Relaxed structures: CuInO2

In CuInO2, every In atom was replaced by Al or Sc. Each began in the structure of CuInO2, and the atoms and the lattice relaxed within its symmetry.

CuAlO2 (R-3m), relaxed in optB88-vdW (CP2K):
{"group": "R-3m", "cell": {"a": 2.873, "c": 17.194}, "sites": [["Al", "3b", 0, 0, 0.5], ["Cu", "3a", 0, 0, 0], ["O", "6c", 0, 0, 0.1106]]}

CuScO2 (R-3m), relaxed in PBE (VASP):
{"group": "R-3m", "cell": {"a": 3.249, "c": 17.198}, "sites": [["Cu", "3a", 0, 0, 0], ["O", "6c", 0, 0, 0.1073], ["Sc", "3b", 0, 0, 0.5]]}

CuScO2 (R-3m), relaxed in optB88-vdW (CP2K):
{"group": "R-3m", "cell": {"a": 3.225, "c": 17.268}, "sites": [["Cu", "3a", 0, 0, 0], ["O", "6c", 0, 0, 0.1075], ["Sc", "3b", 0, 0, 0.5]]}

CuScO2 (R-3m), held on the lattice of CuInO2, relaxed in PBE (VASP):
{"group": "R-3m", "cell": {"a": 3.36, "c": 17.519}, "sites": [["Cu", "3a", 0, 0, 0], ["O", "6c", 0, 0, 0.1079], ["Sc", "3b", 0, 0, 0.5]]}

CuScO2 (R-3m), held on the lattice of CuInO2, relaxed in PBEsol (Quantum ESPRESSO):
{"group": "R-3m", "cell": {"a": 3.299, "c": 17.273}, "sites": [["Cu", "3a", 0, 0, 0], ["O", "6c", 0, 0, 0.1075], ["Sc", "3b", 0, 0, 0.5]]}

CuScO2 (R-3m), held on the lattice of CuInO2, relaxed in r2SCAN (VASP):
{"group": "R-3m", "cell": {"a": 3.311, "c": 17.384}, "sites": [["Cu", "3a", 0, 0, 0], ["O", "6c", 0, 0, 0.1074], ["Sc", "3b", 0, 0, 0.5]]}

CuScO2 (R-3m), held on the lattice of CuInO2, relaxed in optB88-vdW (CP2K):
{"group": "R-3m", "cell": {"a": 3.366, "c": 17.592}, "sites": [["Cu", "3a", 0, 0, 0], ["O", "6c", 0, 0, 0.1084], ["Sc", "3b", 0, 0, 0.5]]}
